Relaxed structures: Mo2WRu4Co

Hydrostatic pressure was applied to Mo2WRu4Co. The atoms and the lattice relaxed at each pressure.

Mo2WRu4Co (C2/m), at 2.5 GPa, relaxed in r2SCAN (VASP):
{"group": "C2/m", "cell": {"a": 7.535, "b": 7.694, "c": 5.36, "beta": 134.45}, "sites": [["Co", "2a", 0, 0, 0], ["Mo", "4e", 0.25, 0.25, 0], ["Ru", "2b", 0, 0.5, 0], ["Ru", "2c", 0, 0, 0.5], ["Ru", "4f", 0.25, 0.25, 0.5], ["W", "2d", 0, 0.5, 0.5]]}

Mo2WRu4Co (C2/m), at 2.5 GPa, relaxed in PBEsol (VASP):
{"group": "C2/m", "cell": {"a": 7.513, "b": 7.639, "c": 5.337, "beta": 134.6}, "sites": [["Co", "2a", 0, 0, 0], ["Mo", "4e", 0.25, 0.25, 0], ["Ru", "2b", 0, 0.5, 0], ["Ru", "2c", 0, 0, 0.5], ["Ru", "4f", 0.25, 0.25, 0.5], ["W", "2d", 0, 0.5, 0.5]]}

Mo2WRu4Co (C2/m), at 5 GPa, relaxed in r2SCAN (VASP):
{"group": "C2/m", "cell": {"a": 7.517, "b": 7.674, "c": 5.347, "beta": 134.46}, "sites": [["Co", "2a", 0, 0, 0], ["Mo", "4e", 0.25, 0.25, 0], ["Ru", "2b", 0, 0.5, 0], ["Ru", "2c", 0, 0, 0.5], ["Ru", "4f", 0.25, 0.25, 0.5], ["W", "2d", 0, 0.5, 0.5]]}

Mo2WRu4Co (C2/m), at 5 GPa, relaxed in PBEsol (VASP):
{"group": "C2/m", "cell": {"a": 7.495, "b": 7.619, "c": 5.324, "beta": 134.61}, "sites": [["Co", "2a", 0, 0, 0], ["Mo", "4e", 0.25, 0.25, 0], ["Ru", "2b", 0, 0.5, 0], ["Ru", "2c", 0, 0, 0.5], ["Ru", "4f", 0.25, 0.25, 0.5], ["W", "2d", 0, 0.5, 0.5]]}

Mo2WRu4Co (C2/m), at 10 GPa, relaxed in r2SCAN (VASP):
{"group": "C2/m", "cell": {"a": 7.482, "b": 7.635, "c": 5.322, "beta": 134.48}, "sites": [["Co", "2a", 0, 0, 0], ["Mo", "4e", 0.25, 0.25, 0], ["Ru", "2b", 0, 0.5, 0], ["Ru", "2c", 0, 0, 0.5], ["Ru", "4f", 0.25, 0.25, 0.5], ["W", "2d", 0, 0.5, 0.5]]}

Mo2WRu4Co (C2/m), at 10 GPa, relaxed in PBEsol (VASP):
{"group": "C2/m", "cell": {"a": 7.46, "b": 7.582, "c": 5.299, "beta": 134.62}, "sites": [["Co", "2a", 0, 0, 0], ["Mo", "4e", 0.25, 0.25, 0], ["Ru", "2b", 0, 0.5, 0], ["Ru", "2c", 0, 0, 0.5], ["Ru", "4f", 0.25, 0.25, 0.5], ["W", "2d", 0, 0.5, 0.5]]}
